Relaxed structures: W2Mo4C5Si

The amount of V in W2Mo4C5Si was varied, by putting it in place of one W atom (6-fold site) in cells of 36 and 24 atoms. In each cell the atoms and the lattice relaxed.

W2Mo4C5Si (P3m1), relaxed in r2SCAN+SOC:
{"group": "P3m1", "cell": {"a": 2.928, "c": 17.877}, "sites": [["C", "1b", "1/3", "2/3", 0.0833], ["C", "1b", "1/3", "2/3", 0.2416], ["C", "1b", "1/3", "2/3", 0.3996], ["C", "1b", "1/3", "2/3", 0.7669], ["C", "1b", "1/3", "2/3", 0.9252], ["Mo", "1a", 0, 0, 0.0047], ["Mo", "1a", 0, 0, 0.162], ["Mo", "1a", 0, 0, 0.4777], ["Mo", "1a", 0, 0, 0.8471], ["Si", "1b", "1/3", "2/3", 0.5821], ["W", "1a", 0, 0, 0.3201], ["W", "1a", 0, 0, 0.6897]]}

V substituting for W (6-fold site) in W2Mo4C5Si (P3m1), 16.7% V, relaxed in r2SCAN:
{"group": "P31m", "cell": {"a": 5.059, "c": 17.864}, "sites": [["C", "3c", 0, 0.6663, 0.2329], ["C", "3c", 0, 0.6667, 0.0744], ["C", "3c", 0, 0.6669, 0.9161], ["C", "3c", 0, 0.668, 0.6014], ["C", "3c", 0, 0.6682, 0.7581], ["Mo", "1a", 0, 0, 0.1524], ["Mo", "1a", 0, 0, 0.5256], ["Mo", "1a", 0, 0, 0.8362], ["Mo", "1a", 0, 0, 0.9945], ["Mo", "2b", "1/3", "2/3", 0.1525], ["Mo", "2b", "1/3", "2/3", 0.5235], ["Mo", "2b", "1/3", "2/3", 0.8372], ["Mo", "2b", "1/3", "2/3", 0.9946], ["Si", "3c", 0, 0.669, 0.4183], ["V", "1a", 0, 0, 0.6807], ["W", "1a", 0, 0, 0.3099], ["W", "2b", "1/3", "2/3", 0.3105], ["W", "2b", "1/3", "2/3", 0.6803]]}

V substituting for W (6-fold site) in W2Mo4C5Si (P3m1), 16.7% V, relaxed in PBEsol:
{"group": "P31m", "cell": {"a": 5.026, "c": 17.821}, "sites": [["C", "3c", 0, 0.6663, 0.2321], ["C", "3c", 0, 0.6667, 0.074], ["C", "3c", 0, 0.6669, 0.9161], ["C", "3c", 0, 0.6688, 0.7585], ["C", "3c", 0, 0.6688, 0.602], ["Mo", "1a", 0, 0, 0.152], ["Mo", "1a", 0, 0, 0.5261], ["Mo", "1a", 0, 0, 0.8365], ["Mo", "1a", 0, 0, 0.9944], ["Mo", "2b", "1/3", "2/3", 0.1521], ["Mo", "2b", "1/3", "2/3", 0.5243], ["Mo", "2b", "1/3", "2/3", 0.8374], ["Mo", "2b", "1/3", "2/3", 0.9945], ["Si", "3c", 0, 0.6686, 0.4184], ["V", "1a", 0, 0, 0.681], ["W", "1a", 0, 0, 0.3094], ["W", "2b", "1/3", "2/3", 0.3098], ["W", "2b", "1/3", "2/3", 0.6807]]}

V substituting for W (6-fold site) in W2Mo4C5Si (P3m1), 16.7% V, relaxed in r2SCAN+SOC:
{"group": "P31m", "cell": {"a": 5.058, "c": 17.866}, "sites": [["C", "3c", 0, 0.6663, 0.2329], ["C", "3c", 0, 0.6667, 0.0744], ["C", "3c", 0, 0.6669, 0.9161], ["C", "3c", 0, 0.668, 0.6015], ["C", "3c", 0, 0.6682, 0.7581], ["Mo", "1a", 0, 0, 0.1524], ["Mo", "1a", 0, 0, 0.5257], ["Mo", "1a", 0, 0, 0.8362], ["Mo", "1a", 0, 0, 0.9945], ["Mo", "2b", "1/3", "2/3", 0.1525], ["Mo", "2b", "1/3", "2/3", 0.5236], ["Mo", "2b", "1/3", "2/3", 0.8372], ["Mo", "2b", "1/3", "2/3", 0.9946], ["Si", "3c", 0, 0.6691, 0.4183], ["V", "1a", 0, 0, 0.6807], ["W", "1a", 0, 0, 0.3099], ["W", "2b", "1/3", "2/3", 0.3104], ["W", "2b", "1/3", "2/3", 0.6803]]}

V substituting for W (6-fold site) in W2Mo4C5Si (P3m1), 16.7% V, relaxed in HSE06:
{"group": "P31m", "cell": {"a": 5.025, "c": 17.787}, "sites": [["C", "3c", 0, 0.6663, 0.2323], ["C", "3c", 0, 0.6667, 0.0743], ["C", "3c", 0, 0.6669, 0.9162], ["C", "3c", 0, 0.6687, 0.6013], ["C", "3c", 0, 0.669, 0.7584], ["Mo", "1a", 0, 0, 0.152], ["Mo", "1a", 0, 0, 0.526], ["Mo", "1a", 0, 0, 0.8365], ["Mo", "1a", 0, 0, 0.9944], ["Mo", "2b", "1/3", "2/3", 0.1521], ["Mo", "2b", "1/3", "2/3", 0.5239], ["Mo", "2b", "1/3", "2/3", 0.8374], ["Mo", "2b", "1/3", "2/3", 0.9945], ["Si", "3c", 0, 0.6685, 0.4187], ["V", "1a", 0, 0, 0.6811], ["W", "1a", 0, 0, 0.3095], ["W", "2b", "1/3", "2/3", 0.31], ["W", "2b", "1/3", "2/3", 0.6806]]}

V substituting for W (6-fold site) in W2Mo4C5Si (P3m1), 25% V, relaxed in r2SCAN:
24
Lattice="1.4604 -2.5295 0 -2.9208 0 0 0 0 -35.6446" pbc="T T T"
C -1.46 -0.843 -34.363
Mo 0 0 -32.974
C -1.46 -0.843 -31.533
W 0 0 -30.154
Si -1.46 -0.843 -28.223
Mo 0 0 -26.351
C -1.46 -0.843 -24.954
W 0 0 -23.531
C -1.46 -0.843 -22.125
Mo 0 0 -20.7
C -1.46 -0.843 -19.292
Mo 0 0 -17.885
C -1.46 -0.843 -16.462
Mo 0 0 -15.065
C -1.46 -0.843 -13.627
W 0 0 -12.247
Si -1.46 -0.843 -10.31
Mo 0 0 -8.39
C -1.46 -0.843 -7.039
V 0 0 -5.679
C -1.46 -0.843 -4.345
Mo 0 0 -2.971
C -1.46 -0.843 -1.541
Mo 0 0 -0.152

V substituting for W (6-fold site) in W2Mo4C5Si (P3m1), 25% V, relaxed in PBEsol:
24
Lattice="1.4506 -2.5126 0 -2.9013 0 0 0 0 -35.5586" pbc="T T T"
C -1.451 -0.838 -34.29
Mo 0 0 -32.904
C -1.451 -0.838 -31.474
W 0 0 -30.096
Si -1.451 -0.838 -28.155
Mo 0 0 -26.273
C -1.451 -0.838 -24.887
W 0 0 -23.465
C -1.451 -0.838 -22.06
Mo 0 0 -20.643
C -1.451 -0.838 -19.243
Mo 0 0 -17.842
C -1.451 -0.838 -16.428
Mo 0 0 -15.034
C -1.451 -0.838 -13.607
W 0 0 -12.228
Si -1.451 -0.838 -10.281
Mo 0 0 -8.356
C -1.451 -0.838 -7.009
V 0 0 -5.661
C -1.451 -0.838 -4.332
Mo 0 0 -2.961
C -1.451 -0.838 -1.541
Mo 0 0 -0.155

V substituting for W (6-fold site) in W2Mo4C5Si (P3m1), 25% V, relaxed in r2SCAN+SOC:
24
Lattice="1.4601 -2.529 0 -2.9202 0 0 0 0 -35.6505" pbc="T T T"
C -1.46 -0.843 -34.369
Mo 0 0 -32.98
C -1.46 -0.843 -31.539
W 0 0 -30.16
Si -1.46 -0.843 -28.228
Mo 0 0 -26.354
C -1.46 -0.843 -24.956
W 0 0 -23.534
C -1.46 -0.843 -22.128
Mo 0 0 -20.704
C -1.46 -0.843 -19.295
Mo 0 0 -17.888
C -1.46 -0.843 -16.465
Mo 0 0 -15.067
C -1.46 -0.843 -13.629
W 0 0 -12.249
Si -1.46 -0.843 -10.312
Mo 0 0 -8.391
C -1.46 -0.843 -7.04
V 0 0 -5.68
C -1.46 -0.843 -4.346
Mo 0 0 -2.971
C -1.46 -0.843 -1.541
Mo 0 0 -0.152

V substituting for W (6-fold site) in W2Mo4C5Si (P3m1), 25% V, relaxed in HSE06:
24
Lattice="1.4501 -2.5117 0 -2.9003 0 0 0 0 -35.5068" pbc="T T T"
C -1.45 -0.837 -34.227
Mo 0 0 -32.851
C -1.45 -0.837 -31.418
W 0 0 -30.045
Si -1.45 -0.837 -28.105
Mo 0 0 -26.247
C -1.45 -0.837 -24.864
W 0 0 -23.441
C -1.45 -0.837 -22.035
Mo 0 0 -20.623
C -1.45 -0.837 -19.222
Mo 0 0 -17.824
C -1.45 -0.837 -16.407
Mo 0 0 -15.02
C -1.45 -0.837 -13.591
W 0 0 -12.216
Si -1.45 -0.837 -10.265
Mo 0 0 -8.339
C -1.45 -0.837 -6.999
V 0 0 -5.642
C -1.45 -0.837 -4.318
Mo 0 0 -2.952
C -1.45 -0.837 -1.528
Mo 0 0 -0.15
